Relaxed structures: Sr8Ag

Films of Sr8Ag with (001) faces were cut to different thicknesses. Each has the bulk's composition, and bare surfaces. The in-plane lattice was held at the bulk's, and all atoms relaxed.

Sr8Ag (I4/mmm), relaxed in r2SCAN+D4:
{"group": "I4/mmm", "cell": {"a": 13.995, "c": 4.487}, "sites": [["Ag", "2a", 0, 0, 0], ["Sr", "8h", 0.1465, 0.1465, 0.5], ["Sr", "8i", 0, 0.3353, 0]]}

The (001) surface of Sr8Ag (I4/mmm), 4.4 Å film, relaxed in r2SCAN:
18
Lattice="14.0697 0 0 0 14.0697 0 0 0 15.195" pbc="T T F"
Sr 7.035 2.22 6.238
Sr 2.22 7.035 6.238
Sr 11.85 7.035 6.238
Sr 7.035 11.85 6.238
Sr 2.271 2.271 6.34
Sr 11.799 2.271 6.34
Sr 2.271 11.799 6.34
Sr 11.799 11.799 6.34
Ag 0 0 6.872
Ag 7.035 7.035 8.323
Sr 4.764 4.764 8.855
Sr 9.306 4.764 8.855
Sr 4.764 9.306 8.855
Sr 9.306 9.306 8.855
Sr 4.815 0 8.957
Sr 9.255 0 8.957
Sr 0 4.815 8.957
Sr 0 9.255 8.957

The (001) surface of Sr8Ag (I4/mmm), 4.4 Å film, relaxed in PBEsol:
18
Lattice="13.6856 0 0 0 13.6856 0 0 0 15.195" pbc="T T F"
Sr 6.843 2.195 6.253
Sr 2.195 6.843 6.253
Sr 11.491 6.843 6.253
Sr 6.843 11.491 6.253
Sr 2.174 2.174 6.388
Sr 11.512 2.174 6.388
Sr 2.174 11.512 6.388
Sr 11.512 11.512 6.388
Ag 0 0 7.372
Ag 6.843 6.843 7.823
Sr 4.669 4.669 8.807
Sr 9.016 4.669 8.807
Sr 4.669 9.016 8.807
Sr 9.016 9.016 8.807
Sr 4.648 0 8.942
Sr 9.038 0 8.942
Sr 0 4.648 8.942
Sr 0 9.038 8.942

The (001) surface of Sr8Ag (I4/mmm), 6.6 Å film, relaxed in r2SCAN:
27
Lattice="14.0697 0 0 0 14.0697 0 0 0 17.39" pbc="T T F"
Sr 7.035 2.346 6.021
Sr 2.346 7.035 6.021
Sr 11.724 7.035 6.021
Sr 7.035 11.724 6.021
Sr 2.125 2.125 6.631
Sr 11.944 2.125 6.631
Sr 2.125 11.944 6.631
Sr 11.944 11.944 6.631
Ag 7.035 7.035 7.304
Ag 0 0 8.695
Sr 4.995 0 8.695
Sr 9.075 0 8.695
Sr 4.864 4.864 8.695
Sr 9.205 4.864 8.695
Sr 0 4.995 8.695
Sr 0 9.075 8.695
Sr 4.864 9.205 8.695
Sr 9.205 9.205 8.695
Ag 7.035 7.035 10.086
Sr 2.125 2.125 10.759
Sr 11.944 2.125 10.759
Sr 2.125 11.944 10.759
Sr 11.944 11.944 10.759
Sr 7.035 2.346 11.369
Sr 2.346 7.035 11.369
Sr 11.724 7.035 11.369
Sr 7.035 11.724 11.369

The (001) surface of Sr8Ag (I4/mmm), 6.6 Å film, relaxed in PBEsol:
27
Lattice="13.6856 0 0 0 13.6856 0 0 0 17.39" pbc="T T F"
Sr 6.843 2.34 6.069
Sr 2.34 6.843 6.069
Sr 11.346 6.843 6.069
Sr 6.843 11.346 6.069
Sr 2.076 2.076 6.67
Sr 11.609 2.076 6.67
Sr 2.076 11.609 6.67
Sr 11.609 11.609 6.67
Ag 6.843 6.843 7.294
Ag 0 0 8.695
Sr 4.871 0 8.695
Sr 8.815 0 8.695
Sr 4.726 4.726 8.695
Sr 8.96 4.726 8.695
Sr 0 4.871 8.695
Sr 0 8.815 8.695
Sr 4.726 8.96 8.695
Sr 8.96 8.96 8.695
Ag 6.843 6.843 10.096
Sr 2.076 2.076 10.72
Sr 11.609 2.076 10.72
Sr 2.076 11.609 10.72
Sr 11.609 11.609 10.72
Sr 6.843 2.34 11.321
Sr 2.34 6.843 11.321
Sr 11.346 6.843 11.321
Sr 6.843 11.346 11.321

The (001) surface of Sr8Ag (I4/mmm), 8.8 Å film, relaxed in r2SCAN:
36
Lattice="14.0697 0 0 0 14.0697 0 0 0 19.585" pbc="T T F"
Sr 7.035 3.689 6.12
Sr 3.689 7.035 6.12
Sr 10.38 7.035 6.12
Sr 7.035 10.38 6.12
Sr 2.177 2.177 6.259
Sr 11.892 2.177 6.259
Sr 2.177 11.892 6.259
Sr 11.892 11.892 6.259
Ag 7.035 7.035 7.349
Ag 0 0 8.041
Sr 5.054 0 8.257
Sr 9.015 0 8.257
Sr 0 5.054 8.257
Sr 0 9.015 8.257
Sr 4.996 4.996 9.288
Sr 9.073 4.996 9.288
Sr 4.996 9.073 9.288
Sr 9.073 9.073 9.288
Sr 2.039 2.039 10.297
Sr 12.031 2.039 10.297
Sr 2.039 12.031 10.297
Sr 12.031 12.031 10.297
Sr 7.035 1.98 11.328
Sr 1.98 7.035 11.328
Sr 12.089 7.035 11.328
Sr 7.035 12.089 11.328
Ag 7.035 7.035 11.544
Ag 0 0 12.236
Sr 4.858 4.858 13.326
Sr 9.212 4.858 13.326
Sr 4.858 9.212 13.326
Sr 9.212 9.212 13.326
Sr 3.346 0 13.465
Sr 10.724 0 13.465
Sr 0 3.346 13.465
Sr 0 10.724 13.465

The (001) surface of Sr8Ag (I4/mmm), 8.8 Å film, relaxed in PBEsol:
36
Lattice="13.6856 0 0 0 13.6856 0 0 0 19.585" pbc="T T F"
Sr 6.843 3.557 6.168
Sr 3.557 6.843 6.168
Sr 10.129 6.843 6.168
Sr 6.843 10.129 6.168
Sr 2.132 2.132 6.341
Sr 11.554 2.132 6.341
Sr 2.132 11.554 6.341
Sr 11.554 11.554 6.341
Ag 6.843 6.843 7.361
Ag 0 0 8.125
Sr 4.91 0 8.308
Sr 8.776 0 8.308
Sr 0 4.91 8.308
Sr 0 8.776 8.308
Sr 4.847 4.847 9.269
Sr 8.839 4.847 9.269
Sr 4.847 8.839 9.269
Sr 8.839 8.839 9.269
Sr 1.996 1.996 10.316
Sr 11.69 1.996 10.316
Sr 1.996 11.69 10.316
Sr 11.69 11.69 10.316
Sr 6.843 1.933 11.277
Sr 1.933 6.843 11.277
Sr 11.752 6.843 11.277
Sr 6.843 11.752 11.277
Ag 6.843 6.843 11.46
Ag 0 0 12.224
Sr 4.711 4.711 13.244
Sr 8.975 4.711 13.244
Sr 4.711 8.975 13.244
Sr 8.975 8.975 13.244
Sr 3.286 0 13.417
Sr 10.4 0 13.417
Sr 0 3.286 13.417
Sr 0 10.4 13.417

The (001) surface of Sr8Ag (I4/mmm), 8.8 Å film, relaxed in r2SCAN+D4:
36
Lattice="13.9991 0 0 0 13.9991 0 0 0 19.585" pbc="T T F"
Sr 7 3.661 6.111
Sr 3.661 7 6.111
Sr 10.339 7 6.111
Sr 7 10.339 6.111
Sr 2.175 2.175 6.255
Sr 11.824 2.175 6.255
Sr 2.175 11.824 6.255
Sr 11.824 11.824 6.255
Ag 7 7 7.344
Ag 0 0 8.044
Sr 5.028 0 8.259
Sr 8.971 0 8.259
Sr 0 5.028 8.259
Sr 0 8.971 8.259
Sr 4.966 4.966 9.279
Sr 9.033 4.966 9.279
Sr 4.966 9.033 9.279
Sr 9.033 9.033 9.279
Sr 2.034 2.034 10.306
Sr 11.965 2.034 10.306
Sr 2.034 11.965 10.306
Sr 11.965 11.965 10.306
Sr 7 1.972 11.326
Sr 1.972 7 11.326
Sr 12.027 7 11.326
Sr 7 12.027 11.326
Ag 7 7 11.541
Ag 0 0 12.241
Sr 4.825 4.825 13.33
Sr 9.174 4.825 13.33
Sr 4.825 9.174 13.33
Sr 9.174 9.174 13.33
Sr 3.339 0 13.474
Sr 10.66 0 13.474
Sr 0 3.339 13.474
Sr 0 10.66 13.474
